NdMn2Cu3Pb (Pnma)

The starting structure is that of CeCu5Sn (Pnma), with Ce replaced by Nd, the Cu on one of its sites replaced by Mn, and Sn replaced by Pb.

Method
VASP relaxed the atoms and the lattice in PBE, with PBE PAW potentials (Mn_pv, Cu, Nd_3, Pb_d), a 520 eV cutoff, Gaussian smearing of 0.1 eV and 3×5×3 k-points along the computed cell's own vectors. The spins are collinear and spin–orbit coupling is left out, so no moment has an orbital part. An atom's moment is the part within a sphere round it, so the atoms' moments needn't add up to the cell's. In a test, such moments on V to Ni lay typically 0.2 to 0.4 μB from measured ordered moments. In a test, a search of spin orders like the one below ended with antiparallel spins for three in four known antiferromagnets, and with parallel ones for seven in eight ferromagnets.

Computing times, on virtual CPUs of a shared Intel Xeon server
Method | k-points | Work | Runs | Total CPU time
PBE (VASP) | 3×5×3 | 1 cell of 28 atoms, relaxed | 8 | 21 h
A total includes any relaxation, mostly from another method's geometry, and further runs for band edges, spin states, other properties or references, whose cells and meshes can differ.

The 4f electrons of Nd are frozen in the core, as in Nd³⁺, so no computed moment includes theirs. By Hund's rules the free ion has 3.27 μB, from spin and orbit together, and a crystal's field can lower that. The PBE formation energy is against the pure elements, each relaxed by the same method, and has no fitted corrections. In a test on known compounds, such values lay typically 0.05 eV per atom from measured enthalpies, and over 0.18 in one case of ten. It doesn't show whether the crystal is stable against other compounds.

Structure
The crystal is orthorhombic (Pnma). Its 28-atom cell in POSCAR format:
NdMn2Cu3Pb
1.0
8.6906 0 0
0 5.2235 0
0 0 10.8318
Mn Cu Nd Pb
8 12 4 4
Direct
0.0654 0.4997 0.8126
0.0654 0.0003 0.8126
0.9346 0.9997 0.1874
0.5654 0.4997 0.6874
0.4346 0.9997 0.3126
0.9346 0.5003 0.1874
0.5654 0.0003 0.6874
0.4346 0.5003 0.3126
0.3111 0.75 0.7369
0.6889 0.25 0.2631
0.9442 0.25 0.3904
0.5713 0.25 0.483
0.5558 0.75 0.8904
0.4287 0.75 0.517
0.0713 0.25 0.017
0.8111 0.75 0.7631
0.9287 0.75 0.983
0.0558 0.75 0.6096
0.4442 0.25 0.1096
0.1889 0.25 0.2369
0.7591 0.75 0.4406
0.2409 0.25 0.5594
0.2591 0.75 0.0594
0.7409 0.25 0.9406
0.3606 0.25 0.8607
0.8606 0.25 0.6393
0.6394 0.75 0.1393
0.1394 0.75 0.3607

Spin moments in μB, without the 4f electrons of Nd, in the same order of atoms:
PBE: 3.34 3.34 3.34 −3.34 −3.34 3.34 −3.34 −3.34 0.02 0.02 0.06 −0.10 −0.06 −0.10 0.10 −0.02 0.10 0.06 −0.06 −0.02 0.03 0.03 −0.03 −0.03 0.00 0.00 0.00 0.00

Results
Net spin moment of the 28-atom cell, without the 4f electrons of Nd: PBE gives 0.00 μB
Formation energy: PBE gives 0.010 eV/atom
Volume: PBE gives 17.56 Å³ per atom

In PBE the state given has antiparallel spins that cancel, and no gap or one of under 0.1 eV. Its spins started with sizes of 4 μB on Mn. The crystal was first relaxed from a start with parallel spins, and two other patterns of signs were then tried at that geometry. The lower lay 21 meV per atom of Mn below the first state, so it was relaxed in its turn and is the one given. The first had parallel spins, with a net moment of 27.97 μB for this cell. An order that wasn't tried may lie lower. The relaxation kept the symmetry of the atoms and their starting spins. Any distortions of under 0.02 Å were then averaged out.